Relaxed structures: RbLaIn2Cl6

Biaxial strain was applied to RbLaIn2Cl6 in the (10-10) plane. Positive strain is tensile. Indices refer to the conventional cell of the ordered crystal (R3). The atoms and the rest of the lattice relaxed, so that the only stress is the imposed one.

RbLaIn2Cl6 (R3), relaxed in r2SCAN:
{"group": "R3", "cell": {"a": 8.06, "c": 19.197}, "sites": [["Cl", "9b", 0.0003, 0.4019, 0.7685], ["Cl", "9b", 0.0769, 0.6721, 0.2687], ["In", "3a", 0, 0, 0.2077], ["In", "3a", 0, 0, 0.7159], ["La", "3a", 0, 0, 0.5027], ["Rb", "3a", 0, 0, 0.9864]]}

RbLaIn2Cl6 (R3), relaxed in r2SCAN+rVV10+SOC (doubtful: it relaxed to a cell whose proportions differ from the given one's by over 8%):
{"group": "R3", "cell": {"a": 8.089, "c": 17.324}, "sites": [["Cl", "9b", 0.0081, 0.4067, 0.7631], ["Cl", "9b", 0.0855, 0.6776, 0.2755], ["In", "3a", 0, 0, 0.2133], ["In", "3a", 0, 0, 0.7305], ["La", "3a", 0, 0, 0.4974], ["Rb", "3a", 0, 0, 0.9672]]}

RbLaIn2Cl6 (R3), -0.8% biaxial strain in the (10-10) plane, relaxed in r2SCAN:
10
Lattice="-3.9983 6.3292 2.3246 3.9971 6.3291 2.3227 0.0012 6.357 -4.7279" pbc="T T T"
Cl 0.793 8.254 -2.378
Cl -0.991 11.469 -1.874
La 0.003 9.551 -0.05
In -0.005 13.645 -0.051
Rb -0.014 18.729 -0.094
In -0.005 3.961 -0.023
Cl 2.112 11.43 -0.001
Cl -2.416 8.272 0.461
Cl -1.067 11.473 1.733
Cl 1.591 8.263 1.832

RbLaIn2Cl6 (R3), -0.8% biaxial strain in the (10-10) plane, relaxed in PBEsol:
10
Lattice="-3.8941 6.5157 2.2729 3.8956 6.5157 2.2754 -0.0014 6.5321 -4.5955" pbc="T T T"
Cl 0.872 8.553 -2.294
Cl -0.964 11.74 -1.87
Rb -0.012 19.399 -0.06
In -0.003 3.999 0.001
La 0.002 9.869 -0.032
Cl 2.1 11.713 0.047
In 0.007 13.938 -0.029
Cl -2.398 8.568 0.352
Cl -1.089 11.741 1.738
Cl 1.483 8.558 1.886

RbLaIn2Cl6 (R3), -0.8% biaxial strain in the (10-10) plane, relaxed in r2SCAN+rVV10+SOC:
10
Lattice="-4.0179 5.7083 2.3208 4.0072 5.7083 2.3023 0.011 5.7599 -4.7682" pbc="T T T"
Cl 0.801 7.394 -2.488
Cl -0.953 10.468 -1.893
Rb -0.024 16.595 -0.164
La 0.001 8.531 -0.085
In -0.001 12.561 -0.098
In -0.008 3.675 -0.031
Cl 2.072 10.438 -0.015
Cl -2.452 7.363 0.493
Cl -1.078 10.483 1.638
Cl 1.642 7.382 1.841

RbLaIn2Cl6 (R3), +0.8% biaxial strain in the (10-10) plane, relaxed in r2SCAN:
10
Lattice="-4.0611 6.4493 2.3255 4.0633 6.4493 2.3294 -0.0022 6.4233 -4.5777" pbc="T T T"
Cl 0.803 8.426 -2.279
Cl -1.029 11.613 -1.786
In 0.006 4.01 0.019
La -0.003 9.719 0.049
In 0.004 13.818 0.048
Cl 2.067 11.651 0.079
Rb 0.014 19.079 0.091
Cl -2.411 8.403 0.484
Cl -1.093 11.608 1.845
Cl 1.642 8.415 1.876

RbLaIn2Cl6 (R3), +0.8% biaxial strain in the (10-10) plane, relaxed in PBEsol:
10
Lattice="-3.9582 6.6316 2.2592 3.9572 6.6316 2.2574 0.001 6.616 -4.4711" pbc="T T T"
Cl 0.905 8.724 -2.214
Cl -1.002 11.895 -1.809
In 0.003 4.05 -0.001
La -0.003 10.041 0.032
In -0.005 14.118 0.026
Cl 2.068 11.923 0.089
Rb 0.012 19.752 0.059
Cl -2.392 8.706 0.361
Cl -1.115 11.894 1.802
Cl 1.53 8.717 1.906

RbLaIn2Cl6 (R3), +0.8% biaxial strain in the (10-10) plane, relaxed in r2SCAN+rVV10+SOC:
10
Lattice="-4.0744 5.8303 2.3455 4.0801 5.8303 2.3553 -0.0055 5.7927 -4.5879" pbc="T T T"
Cl 0.781 7.494 -2.314
Cl -0.963 10.616 -1.753
In 0.004 3.715 0.02
La -0.002 8.69 0.067
Cl 2.031 10.642 0.147
In -0.002 12.737 0.078
Rb 0.019 16.899 0.131
Cl -2.474 7.513 0.534
Cl -1.104 10.608 1.81
Cl 1.71 7.505 1.904

RbLaIn2Cl6 (R3), +1.6% biaxial strain in the (10-10) plane, relaxed in r2SCAN:
10
Lattice="-4.0867 6.5094 2.3159 4.1021 6.5094 2.3432 -0.0151 6.4568 -4.5012" pbc="T T T"
Cl 0.803 8.52 -2.235
Cl -1.05 11.69 -1.734
In 0.018 4.038 0.039
La -0.004 9.803 0.102
Cl 2.044 11.76 0.122
In 0.009 13.908 0.093
Rb 0.032 19.256 0.183
Cl -2.408 8.47 0.487
Cl 1.662 8.483 1.9
Cl -1.105 11.663 1.913

RbLaIn2Cl6 (R3), +1.6% biaxial strain in the (10-10) plane, relaxed in PBEsol:
10
Lattice="-3.9894 6.6891 2.2493 3.9888 6.6891 2.2482 0.0006 6.6586 -4.4074" pbc="T T T"
Cl 0.918 8.815 -2.177
Cl -1.021 11.973 -1.779
In 0.007 4.076 -0.003
In -0.007 14.209 0.049
La -0.006 10.126 0.065
Cl 2.05 12.029 0.109
Rb 0.023 19.927 0.116
Cl -2.387 8.771 0.365
Cl -1.128 11.97 1.835
Cl 1.552 8.796 1.917

RbLaIn2Cl6 (R3), +1.6% biaxial strain in the (10-10) plane, relaxed in r2SCAN+rVV10+SOC:
10
Lattice="-4.1001 5.8911 2.3519 4.1192 5.8912 2.3857 -0.0187 5.8104 -4.4939" pbc="T T T"
Cl 0.77 7.55 -2.229
Cl -0.969 10.691 -1.677
In 0.012 3.738 0.036
La -0.002 8.768 0.146
Cl 2.011 10.741 0.233
In -0.007 12.824 0.166
Rb 0.044 17.053 0.281
Cl -2.485 7.592 0.554
Cl 1.746 7.566 1.935
Cl -1.117 10.665 1.902

RbLaIn2Cl6 (R3), +1.6% biaxial strain in the (10-10) plane, other dimensions held, relaxed in r2SCAN:
10
Lattice="-4.0944 6.4918 2.3267 4.0944 6.4918 2.3267 0 6.4918 -4.6534" pbc="T T T"
Cl 0.781 8.528 -2.346
Cl -1.063 11.693 -1.817
In 0.003 4.021 0.013
La -0.004 9.798 0.009
Cl 2.075 11.728 -0.002
In 0.006 13.873 -0.004
Rb 0.009 19.252 0.012
Cl -2.409 8.484 0.495
Cl 1.67 8.51 1.83
Cl -1.068 11.702 1.81

RbLaIn2Cl6 (R3), +1.6% biaxial strain in the (10-10) plane, other dimensions held, relaxed in PBEsol:
10
Lattice="-3.9891 6.679 2.2668 3.9891 6.679 2.2668 0 6.679 -4.5337" pbc="T T T"
Cl 0.887 8.821 -2.261
Cl -1.02 11.981 -1.828
In 0.003 4.074 -0.004
La -0.003 10.121 0.009
Cl 2.075 12.005 0.044
In 0 14.182 -0.006
Rb 0.009 19.923 0.012
Cl -2.398 8.792 0.368
Cl -1.101 11.986 1.784
Cl 1.548 8.807 1.883

RbLaIn2Cl6 (R3), +1.6% biaxial strain in the (10-10) plane, other dimensions held, relaxed in r2SCAN+rVV10+SOC (doubtful: it relaxed to a cell whose proportions differ from the given one's by over 8%):
10
Lattice="-4.1096 5.8639 2.3353 4.1096 5.8639 2.3353 0 5.8639 -4.6706" pbc="T T T"
Cl 0.795 7.589 -2.385
Cl -0.993 10.68 -1.82
In 0.001 3.726 0.008
La -0.003 8.767 0.007
In 0.004 12.806 0.003
Rb 0.008 17.076 0.014
Cl 2.049 10.705 0.055
Cl -2.46 7.563 0.504
Cl -1.102 10.689 1.751
Cl 1.701 7.582 1.863
